Computed properties of Ba3SrHg2Bi4 (Cm)

Ba3SrHg2Bi4 was built from Ba2HgBi2 (Ibam; itself made from Ba2ZnSb2 by substitution) by replacing 25% of the Ba by Sr in an ordered pattern.

PBEsol: plane-wave DFT (VASP), gave the structure
MACE-MPA-0: machine-learned potential, relaxed for itself

Computing times, on virtual CPUs of a shared server
Method | k-points | One run
PBEsol (VASP) | 6×6×6 | 3 min on 16 CPUs
MACE-MPA-0 | n/a | under 1 s on 1 CPU
One run is the wall time to compute the 10-atom cell from scratch, at fixed geometry with those k-points, plus any analysis of its bands, orbitals and charges, which differs between methods.

The density of states is a broadened average over interpolated bands, and can be 20% or more from the value at the Fermi level itself.

data_Ba3SrHg2Bi4
_symmetry_space_group_name_H-M 'Cm'
_symmetry_Int_Tables_number 8
_cell_length_a 16.035
_cell_length_b 7.215
_cell_length_c 7.279
_cell_angle_alpha 90
_cell_angle_beta 116.62
_cell_angle_gamma 90
loop_
_atom_site_label
_atom_site_fract_x
_atom_site_fract_y
_atom_site_fract_z
Sr1 0.8691 0 0.6549
Ba1 0.1338 0 0.3458
Ba2 0.6332 0 0.9216
Ba3 0.3666 0 0.0766
Hg1 0.4986 0.251 0.4991
Bi1 0.6263 0 0.4055
Bi2 0.3772 0 0.603
Bi3 0.8781 0 0.1484
Bi4 0.1185 0 0.8462

At 0 K, MACE-MPA-0 finds no imaginary vibration in a supercell of 20 atoms. Its PBEsol energy of mixing from Ba2HgBi2 and Sr2HgBi2 in the Ibam structure is +6 meV/atom.

Property | Method and value
Formation energy (eV/atom) | PBEsol gives −0.749, MACE-MPA-0 gives −0.703
Volume per atom (Å³) | PBEsol gives 37.64, MACE-MPA-0 gives 40.23
Bulk modulus (GPa) | MACE-MPA-0 gives 23
Density of states within 0.4 eV of E_F (states/eV per atom) | PBEsol gives 0.26

It has no band gap in PBEsol, and the states at the Fermi level are mainly Bi p.